Relaxed structures: Li

In pure Li, every Li atom was replaced by Na, Mg or Lu. Each began in the structure of Li, and the atoms and the lattice relaxed within its symmetry.

Li (P63/mmc), relaxed in RPBE+D3 (GPAW):
{"group": "P6_3/mmc", "cell": {"a": 3.034, "c": 5.054}, "sites": [["Li", "2c", "1/3", "2/3", 0.25]]}

Li (P63/mmc), relaxed in r2SCAN+D3(BJ) (GPAW):
{"group": "P6_3/mmc", "cell": {"a": 3.028, "c": 5.082}, "sites": [["Li", "2c", "1/3", "2/3", 0.25]]}

Li (P63/mmc), relaxed in PBEsol (SIESTA):
{"group": "P6_3/mmc", "cell": {"a": 3.015, "c": 5.022}, "sites": [["Li", "2c", "1/3", "2/3", 0.25]]}

Na (P63/mmc), relaxed in RPBE+D3 (GPAW):
{"group": "P6_3/mmc", "cell": {"a": 3.763, "c": 6.238}, "sites": [["Na", "2c", "1/3", "2/3", 0.25]]}

Na (P63/mmc), relaxed in r2SCAN+D3(BJ) (GPAW):
{"group": "P6_3/mmc", "cell": {"a": 3.68, "c": 6.184}, "sites": [["Na", "2c", "1/3", "2/3", 0.25]]}

Mg (P63/mmc), relaxed in RPBE+D3 (GPAW):
{"group": "P6_3/mmc", "cell": {"a": 3.224, "c": 5.199}, "sites": [["Mg", "2c", "1/3", "2/3", 0.25]]}

Mg (P63/mmc), relaxed in r2SCAN+D3(BJ) (GPAW):
{"group": "P6_3/mmc", "cell": {"a": 3.156, "c": 5.112}, "sites": [["Mg", "2c", "1/3", "2/3", 0.25]]}

Lu (P63/mmc), relaxed in PBE (VASP):
{"group": "P6_3/mmc", "cell": {"a": 3.507, "c": 5.474}, "sites": [["Lu", "2c", "1/3", "2/3", 0.25]]}

Lu (P63/mmc), relaxed in RPBE+D3 (GPAW):
{"group": "P6_3/mmc", "cell": {"a": 3.51, "c": 5.463}, "sites": [["Lu", "2c", "1/3", "2/3", 0.25]]}

Lu (P63/mmc), relaxed in r2SCAN+D3(BJ) (GPAW):
{"group": "P6_3/mmc", "cell": {"a": 3.478, "c": 5.42}, "sites": [["Lu", "2c", "1/3", "2/3", 0.25]]}
